Relaxed structures: AgScInAl

A uniaxial stress strained AgScInAl along [010]. Positive strain is tensile. Indices refer to the conventional cell of the ordered crystal (Pmmm). On the tetragonal axes of the simpler crystal in which Ag and Al aren't told apart, [010] is of the type <001>. The atoms and the rest of the lattice relaxed, so that the only stress is the imposed one.

AgScInAl (Pmmm), -1.5% uniaxial strain along [010], relaxed in r2SCAN (VASP):
{"group": "Pmmm", "cell": {"a": 4.186, "b": 4.272, "c": 4.304}, "sites": [["Ag", "1d", 0.5, 0, 0.5], ["Al", "1f", 0.5, 0.5, 0], ["In", "1g", 0, 0.5, 0.5], ["Sc", "1a", 0, 0, 0]]}

AgScInAl (Pmmm), -1.5% uniaxial strain along [010], relaxed in PBEsol (VASP):
{"group": "Pmmm", "cell": {"a": 4.162, "b": 4.225, "c": 4.265}, "sites": [["Ag", "1d", 0.5, 0, 0.5], ["Al", "1f", 0.5, 0.5, 0], ["In", "1g", 0, 0.5, 0.5], ["Sc", "1a", 0, 0, 0]]}

AgScInAl (Pmmm), -1.5% uniaxial strain along [010], relaxed in SCAN+rVV10 (VASP):
{"group": "Pmmm", "cell": {"a": 4.191, "b": 4.232, "c": 4.246}, "sites": [["Ag", "1f", 0.5, 0.5, 0], ["Al", "1d", 0.5, 0, 0.5], ["In", "1g", 0, 0.5, 0.5], ["Sc", "1a", 0, 0, 0]]}

AgScInAl (Pmmm), -0.75% uniaxial strain along [010], relaxed in r2SCAN (VASP):
{"group": "Pmmm", "cell": {"a": 4.218, "b": 4.261, "c": 4.294}, "sites": [["Ag", "1d", 0.5, 0, 0.5], ["Al", "1f", 0.5, 0.5, 0], ["In", "1g", 0, 0.5, 0.5], ["Sc", "1a", 0, 0, 0]]}

AgScInAl (Pmmm), -0.75% uniaxial strain along [010], relaxed in PBEsol (VASP):
{"group": "Pmmm", "cell": {"a": 4.194, "b": 4.214, "c": 4.255}, "sites": [["Ag", "1d", 0.5, 0, 0.5], ["Al", "1f", 0.5, 0.5, 0], ["In", "1g", 0, 0.5, 0.5], ["Sc", "1a", 0, 0, 0]]}

AgScInAl (Pmmm), -0.75% uniaxial strain along [010], relaxed in SCAN+rVV10 (VASP):
{"group": "Pmmm", "cell": {"a": 4.223, "b": 4.223, "c": 4.236}, "sites": [["Ag", "1f", 0.5, 0.5, 0], ["Al", "1g", 0, 0.5, 0.5], ["In", "1d", 0.5, 0, 0.5], ["Sc", "1a", 0, 0, 0]]}

AgScInAl (Pmmm), +0.75% uniaxial strain along [010], relaxed in r2SCAN (VASP):
{"group": "Pmmm", "cell": {"a": 4.241, "b": 4.277, "c": 4.282}, "sites": [["Ag", "1g", 0, 0.5, 0.5], ["Al", "1d", 0.5, 0, 0.5], ["In", "1f", 0.5, 0.5, 0], ["Sc", "1a", 0, 0, 0]]}

AgScInAl (Pmmm), +0.75% uniaxial strain along [010], relaxed in PBEsol (VASP):
{"group": "Pmmm", "cell": {"a": 4.193, "b": 4.238, "c": 4.257}, "sites": [["Ag", "1g", 0, 0.5, 0.5], ["Al", "1d", 0.5, 0, 0.5], ["In", "1f", 0.5, 0.5, 0], ["Sc", "1a", 0, 0, 0]]}

AgScInAl (Pmmm), +0.75% uniaxial strain along [010], relaxed in SCAN+rVV10 (VASP):
{"group": "Pmmm", "cell": {"a": 4.203, "b": 4.219, "c": 4.287}, "sites": [["Ag", "1d", 0.5, 0, 0.5], ["Al", "1g", 0, 0.5, 0.5], ["In", "1f", 0.5, 0.5, 0], ["Sc", "1a", 0, 0, 0]]}

AgScInAl (Pmmm), +1.5% uniaxial strain along [010], relaxed in r2SCAN (VASP):
{"group": "Pmmm", "cell": {"a": 4.231, "b": 4.269, "c": 4.314}, "sites": [["Ag", "1g", 0, 0.5, 0.5], ["Al", "1d", 0.5, 0, 0.5], ["In", "1f", 0.5, 0.5, 0], ["Sc", "1a", 0, 0, 0]]}

AgScInAl (Pmmm), +1.5% uniaxial strain along [010], relaxed in PBEsol (VASP):
{"group": "Pmmm", "cell": {"a": 4.184, "b": 4.229, "c": 4.289}, "sites": [["Ag", "1g", 0, 0.5, 0.5], ["Al", "1d", 0.5, 0, 0.5], ["In", "1f", 0.5, 0.5, 0], ["Sc", "1a", 0, 0, 0]]}

AgScInAl (Pmmm), +1.5% uniaxial strain along [010], relaxed in SCAN+rVV10 (VASP):
{"group": "Pmmm", "cell": {"a": 4.193, "b": 4.212, "c": 4.319}, "sites": [["Ag", "1d", 0.5, 0, 0.5], ["Al", "1g", 0, 0.5, 0.5], ["In", "1f", 0.5, 0.5, 0], ["Sc", "1a", 0, 0, 0]]}

AgScInAl (Pmmm), +1.5% uniaxial strain along [010], other dimensions held, relaxed in r2SCAN (VASP):
{"group": "Pmmm", "cell": {"a": 4.251, "b": 4.285, "c": 4.314}, "sites": [["Ag", "1g", 0, 0.5, 0.5], ["Al", "1d", 0.5, 0, 0.5], ["In", "1f", 0.5, 0.5, 0], ["Sc", "1a", 0, 0, 0]]}

AgScInAl (Pmmm), +1.5% uniaxial strain along [010], other dimensions held, relaxed in PBEsol (VASP):
{"group": "Pmmm", "cell": {"a": 4.204, "b": 4.246, "c": 4.289}, "sites": [["Ag", "1g", 0, 0.5, 0.5], ["Al", "1d", 0.5, 0, 0.5], ["In", "1f", 0.5, 0.5, 0], ["Sc", "1a", 0, 0, 0]]}

AgScInAl (Pmmm), +1.5% uniaxial strain along [010], other dimensions held, relaxed in SCAN+rVV10 (VASP):
{"group": "Pmmm", "cell": {"a": 4.214, "b": 4.226, "c": 4.319}, "sites": [["Ag", "1d", 0.5, 0, 0.5], ["Al", "1g", 0, 0.5, 0.5], ["In", "1f", 0.5, 0.5, 0], ["Sc", "1a", 0, 0, 0]]}
